CoAgSi2As2 (R3m)

The starting structure is that of NiSi2 (Fm-3m), with half of the Si replaced by As and Ni replaced by equal parts of Co and Ag in one ordered arrangement.

PBEsol: plane-wave DFT (VASP), gave the structure
MACE-MPA-0: machine-learned potential, relaxed for itself

Computing times, on virtual CPUs of a shared server
Method | k-points | One run
PBEsol (VASP) | 12×12×12 | 3.4 min on 1 CPU
MACE-MPA-0 | n/a | under 1 s on 1 CPU
One run is the wall time to compute the 6-atom cell from scratch, at fixed geometry with those k-points, plus any analysis of its bands, orbitals and charges, which differs between methods.

A machine-learned potential finds that this structure, once disturbed, distorts and gains at least 51 meV per atom. The density of states is a broadened average over interpolated bands, and can be 20% or more from the value at the Fermi level itself. The properties listed below are for a state with no moment on Co.

Method | Formation energy (eV/atom) | Volume per atom (Å³) | Density of states at E_F (states/eV per atom)
PBEsol | 0.046 | 16.50 | 0.45
MACE-MPA-0 | 0.097 | 17.12 | n/a

It has no band gap in PBEsol.

At 0 K, MACE-MPA-0 finds it unstable, with imaginary vibration at the zone centre (down to 48i cm⁻¹). In PBEsol it is unstable against its elements.

{"space_group": "R3m (No. 160, hexagonal axes)", "abc_angstrom": [3.855, 3.855, 23.072], "angles": [90, 90, 120], "sites": [["Si", "3a", 0, 0, 0.3718], ["Si", "3a", 0, 0, 0.8965], ["Co", "3a", 0, 0, 0.9989], ["As", "3a", 0, 0, 0.1013], ["As", "3a", 0, 0, 0.6279], ["Ag", "3a", 0, 0, 0.5036]]}